Relaxed structures: SrZrPd2

Biaxial strain was applied to SrZrPd2 in the (001) plane. Positive strain is tensile. Indices refer to the conventional cell of the ordered crystal (P4/mmm). The atoms and the rest of the lattice relaxed, so that the only stress is the imposed one.

SrZrPd2 (P4/mmm), relaxed in r2SCAN (our DFT code):
{"group": "P4/mmm", "cell": {"a": 3.451, "c": 7.42}, "sites": [["Pd", "2h", 0.5, 0.5, 0.3084], ["Sr", "1a", 0, 0, 0], ["Zr", "1b", 0, 0, 0.5]]}

SrZrPd2 (P4/mmm), relaxed in PBEsol (our DFT code):
{"group": "P4/mmm", "cell": {"a": 3.416, "c": 7.347}, "sites": [["Pd", "2h", 0.5, 0.5, 0.3074], ["Sr", "1a", 0, 0, 0], ["Zr", "1b", 0, 0, 0.5]]}

SrZrPd2 (P4/mmm), relaxed in rMS-RPBEl (VASP):
{"group": "P4/mmm", "cell": {"a": 3.465, "c": 7.481}, "sites": [["Pd", "2h", 0.5, 0.5, 0.311], ["Sr", "1a", 0, 0, 0], ["Zr", "1b", 0, 0, 0.5]]}

SrZrPd2 (P4/mmm), relaxed in HSE06 (our DFT code):
{"group": "P4/mmm", "cell": {"a": 3.433, "c": 7.531}, "sites": [["Pd", "2h", 0.5, 0.5, 0.3101], ["Sr", "1a", 0, 0, 0], ["Zr", "1b", 0, 0, 0.5]]}

SrZrPd2 (P4/mmm), relaxed in rev-vdW-DF2 (CP2K):
{"group": "P4/mmm", "cell": {"a": 3.461, "c": 7.395}, "sites": [["Pd", "2h", 0.5, 0.5, 0.3066], ["Sr", "1a", 0, 0, 0], ["Zr", "1b", 0, 0, 0.5]]}

SrZrPd2 (P4/mmm), -0.5% biaxial strain in the (001) plane, relaxed in r2SCAN (our DFT code) (doubtful: the k-mesh, or the interpolation on it, may be too coarse):
{"group": "P4/mmm", "cell": {"a": 3.434, "c": 7.452}, "sites": [["Pd", "2h", 0.5, 0.5, 0.3081], ["Sr", "1a", 0, 0, 0], ["Zr", "1b", 0, 0, 0.5]]}

SrZrPd2 (P4/mmm), -0.5% biaxial strain in the (001) plane, relaxed in PBEsol (our DFT code) (doubtful: the k-mesh, or the interpolation on it, may be too coarse):
{"group": "P4/mmm", "cell": {"a": 3.399, "c": 7.379}, "sites": [["Pd", "2h", 0.5, 0.5, 0.3071], ["Sr", "1a", 0, 0, 0], ["Zr", "1b", 0, 0, 0.5]]}

SrZrPd2 (P4/mmm), -0.5% biaxial strain in the (001) plane, relaxed in rMS-RPBEl (VASP):
{"group": "P4/mmm", "cell": {"a": 3.448, "c": 7.51}, "sites": [["Pd", "2h", 0.5, 0.5, 0.3107], ["Sr", "1a", 0, 0, 0], ["Zr", "1b", 0, 0, 0.5]]}

SrZrPd2 (P4/mmm), -0.5% biaxial strain in the (001) plane, relaxed in HSE06 (our DFT code):
{"group": "P4/mmm", "cell": {"a": 3.416, "c": 7.552}, "sites": [["Pd", "2h", 0.5, 0.5, 0.3097], ["Sr", "1a", 0, 0, 0], ["Zr", "1b", 0, 0, 0.5]]}

SrZrPd2 (P4/mmm), -0.5% biaxial strain in the (001) plane, relaxed in rev-vdW-DF2 (CP2K):
{"group": "P4/mmm", "cell": {"a": 3.443, "c": 7.424}, "sites": [["Pd", "2h", 0.5, 0.5, 0.3063], ["Sr", "1a", 0, 0, 0], ["Zr", "1b", 0, 0, 0.5]]}

SrZrPd2 (P4/mmm), -1% biaxial strain in the (001) plane, relaxed in r2SCAN (our DFT code) (doubtful: the k-mesh, or the interpolation on it, may be too coarse):
{"group": "P4/mmm", "cell": {"a": 3.417, "c": 7.484}, "sites": [["Pd", "2h", 0.5, 0.5, 0.3079], ["Sr", "1a", 0, 0, 0], ["Zr", "1b", 0, 0, 0.5]]}

SrZrPd2 (P4/mmm), -1% biaxial strain in the (001) plane, relaxed in PBEsol (our DFT code) (doubtful: the k-mesh, or the interpolation on it, may be too coarse):
{"group": "P4/mmm", "cell": {"a": 3.382, "c": 7.412}, "sites": [["Pd", "2h", 0.5, 0.5, 0.3068], ["Sr", "1a", 0, 0, 0], ["Zr", "1b", 0, 0, 0.5]]}

SrZrPd2 (P4/mmm), -1% biaxial strain in the (001) plane, relaxed in rMS-RPBEl (VASP):
{"group": "P4/mmm", "cell": {"a": 3.43, "c": 7.54}, "sites": [["Pd", "2h", 0.5, 0.5, 0.3104], ["Sr", "1a", 0, 0, 0], ["Zr", "1b", 0, 0, 0.5]]}

SrZrPd2 (P4/mmm), -1% biaxial strain in the (001) plane, relaxed in HSE06 (our DFT code):
{"group": "P4/mmm", "cell": {"a": 3.399, "c": 7.574}, "sites": [["Pd", "2h", 0.5, 0.5, 0.3093], ["Sr", "1a", 0, 0, 0], ["Zr", "1b", 0, 0, 0.5]]}

SrZrPd2 (P4/mmm), -1% biaxial strain in the (001) plane, relaxed in rev-vdW-DF2 (CP2K):
{"group": "P4/mmm", "cell": {"a": 3.426, "c": 7.453}, "sites": [["Pd", "2h", 0.5, 0.5, 0.306], ["Sr", "1a", 0, 0, 0], ["Zr", "1b", 0, 0, 0.5]]}

SrZrPd2 (P4/mmm), -1.5% biaxial strain in the (001) plane, relaxed in r2SCAN (our DFT code) (doubtful: the k-mesh, or the interpolation on it, may be too coarse):
{"group": "P4/mmm", "cell": {"a": 3.399, "c": 7.518}, "sites": [["Pd", "2h", 0.5, 0.5, 0.3076], ["Sr", "1a", 0, 0, 0], ["Zr", "1b", 0, 0, 0.5]]}

SrZrPd2 (P4/mmm), -1.5% biaxial strain in the (001) plane, relaxed in PBEsol (our DFT code) (doubtful: the k-mesh, or the interpolation on it, may be too coarse):
{"group": "P4/mmm", "cell": {"a": 3.365, "c": 7.445}, "sites": [["Pd", "2h", 0.5, 0.5, 0.3064], ["Sr", "1a", 0, 0, 0], ["Zr", "1b", 0, 0, 0.5]]}

SrZrPd2 (P4/mmm), -1.5% biaxial strain in the (001) plane, relaxed in rMS-RPBEl (VASP):
{"group": "P4/mmm", "cell": {"a": 3.413, "c": 7.572}, "sites": [["Pd", "2h", 0.5, 0.5, 0.3101], ["Sr", "1a", 0, 0, 0], ["Zr", "1b", 0, 0, 0.5]]}

SrZrPd2 (P4/mmm), -1.5% biaxial strain in the (001) plane, relaxed in HSE06 (our DFT code):
{"group": "P4/mmm", "cell": {"a": 3.382, "c": 7.596}, "sites": [["Pd", "2h", 0.5, 0.5, 0.3088], ["Sr", "1a", 0, 0, 0], ["Zr", "1b", 0, 0, 0.5]]}

SrZrPd2 (P4/mmm), -1.5% biaxial strain in the (001) plane, relaxed in rev-vdW-DF2 (CP2K):
{"group": "P4/mmm", "cell": {"a": 3.409, "c": 7.484}, "sites": [["Pd", "2h", 0.5, 0.5, 0.3056], ["Sr", "1a", 0, 0, 0], ["Zr", "1b", 0, 0, 0.5]]}

SrZrPd2 (P4/mmm), -1.5% biaxial strain in the (001) plane, other dimensions held, relaxed in r2SCAN (our DFT code):
{"group": "P4/mmm", "cell": {"a": 3.399, "c": 7.42}, "sites": [["Pd", "2h", 0.5, 0.5, 0.306], ["Sr", "1a", 0, 0, 0], ["Zr", "1b", 0, 0, 0.5]]}

SrZrPd2 (P4/mmm), -1.5% biaxial strain in the (001) plane, other dimensions held, relaxed in PBEsol (our DFT code):
{"group": "P4/mmm", "cell": {"a": 3.365, "c": 7.347}, "sites": [["Pd", "2h", 0.5, 0.5, 0.3048], ["Sr", "1a", 0, 0, 0], ["Zr", "1b", 0, 0, 0.5]]}

SrZrPd2 (P4/mmm), -1.5% biaxial strain in the (001) plane, other dimensions held, relaxed in rMS-RPBEl (VASP):
{"group": "P4/mmm", "cell": {"a": 3.413, "c": 7.481}, "sites": [["Pd", "2h", 0.5, 0.5, 0.3087], ["Sr", "1a", 0, 0, 0], ["Zr", "1b", 0, 0, 0.5]]}

SrZrPd2 (P4/mmm), -1.5% biaxial strain in the (001) plane, other dimensions held, relaxed in HSE06 (our DFT code):
{"group": "P4/mmm", "cell": {"a": 3.382, "c": 7.532}, "sites": [["Pd", "2h", 0.5, 0.5, 0.3078], ["Sr", "1a", 0, 0, 0], ["Zr", "1b", 0, 0, 0.5]]}

SrZrPd2 (P4/mmm), -1.5% biaxial strain in the (001) plane, other dimensions held, relaxed in rev-vdW-DF2 (CP2K):
{"group": "P4/mmm", "cell": {"a": 3.409, "c": 7.395}, "sites": [["Pd", "2h", 0.5, 0.5, 0.3042], ["Sr", "1a", 0, 0, 0], ["Zr", "1b", 0, 0, 0.5]]}
